Crystal record: C16H14IN3S2 (P1)

C16H14IN3S2 was derived from C16H14IN3O2 (P1) by replacing O by S.

Structure relaxed by r2SCAN+D3(BJ) in our DFT code. Also run on that structure: the hybrid HSE06+D3(BJ) (our DFT code).

Computing times, on virtual CPUs of a shared AMD EPYC server
Method | k-points | One run
r2SCAN+D3(BJ) (our DFT code) | 5×3×2 | 2.2 min on 1 CPU
r2SCAN+D3(BJ) (VASP) | 5×3×2 | not given
r2SCAN+rVV10 (our DFT code) | 5×3×2 | 65 s on 1 CPU
TASK (VASP) | 5×3×2 | not given
HSEsol (VASP) | 3×2×1 | not given
HSE06+D3(BJ) (our DFT code) | 4×2×2 | 2.2 min on 2 CPUs
One run is the wall time to compute the 36-atom cell from scratch, at fixed geometry with those k-points, plus any analysis of its bands, orbitals and charges, which differs between methods. Semilocal runs correct the energies, forces and stresses of HSE06+D3(BJ) (our DFT code) for a coarse k-mesh, and a single run's time leaves them out.

An atom moved by 1.2 Å as the cell relaxed, so its bonds may not be those that it was built with. Spin-orbit coupling is left out of the properties listed below, though the crystal holds I. The formation energy's elemental references include diamond-cubic C, the I2 molecule and the S8 molecule. The HSE06+D3(BJ) k-mesh is coarse, which can put its gap about 0.05 eV off.

Band gap (eV): r2SCAN+D3(BJ) gives 2.83, HSE06+D3(BJ) gives 3.53
Formation energy (eV/atom): r2SCAN+D3(BJ) gives −0.003
Volume per atom (Å³): r2SCAN+D3(BJ) gives 11.18
Harmonic-mean electron mass (m_e): r2SCAN+D3(BJ) gives 3.759, HSE06+D3(BJ) gives 3.367

In r2SCAN+D3(BJ) the gap is indirect; the valence edge is mainly S p and C p; the conduction edge is mainly C p. The machine-learned potential MACE-MPA-0+D3(BJ) has no result, as it relaxes the crystal to another structure.

The crystal is triclinic (P1). Its primitive cell in POSCAR format:
C16H14IN3S2
1.0
4.0115 -0.0115 -0.048
-0.297 7.7535 -0.1805
-0.1873 -1.7099 12.9826
H C N S I
14 16 3 2 1
Direct
0.9075 0.2107 0.3909
0.2169 0.2078 0.7751
0.0937 0.4637 0.8988
0.6786 0.6984 0.6505
0.7366 0.5841 0.1862
0.6047 0.4927 0.9989
0.3658 0.1907 0.9386
0.2701 0.9902 0.0612
0.5283 0.0369 0.6707
0.362 0.8643 0.5758
0.1268 0.9366 0.6865
0.936 0.8733 0.1798
0.1415 0.7493 0.2652
0.3277 0.7798 0.1478
0.7917 0.3335 0.4087
0.7672 0.4515 0.4984
0.8692 0.4468 0.6057
0.023 0.3048 0.6413
0.0991 0.3151 0.7471
0.0301 0.46 0.8177
0.8802 0.5985 0.782
0.8001 0.5921 0.6782
0.5793 0.3407 0.2279
0.6355 0.4543 0.1573
0.5611 0.4023 0.0529
0.4299 0.2343 0.0196
0.3769 0.1193 0.0894
0.4508 0.169 0.1951
0.3001 0.9775 0.6312
0.176 0.8399 0.2101
0.6387 0.4071 0.3342
0.5257 0.5657 0.3745
0.6034 0.5911 0.4722
0.116 0.1213 0.5532
0.3857 0.027 0.2858
0.7601 0.8188 0.887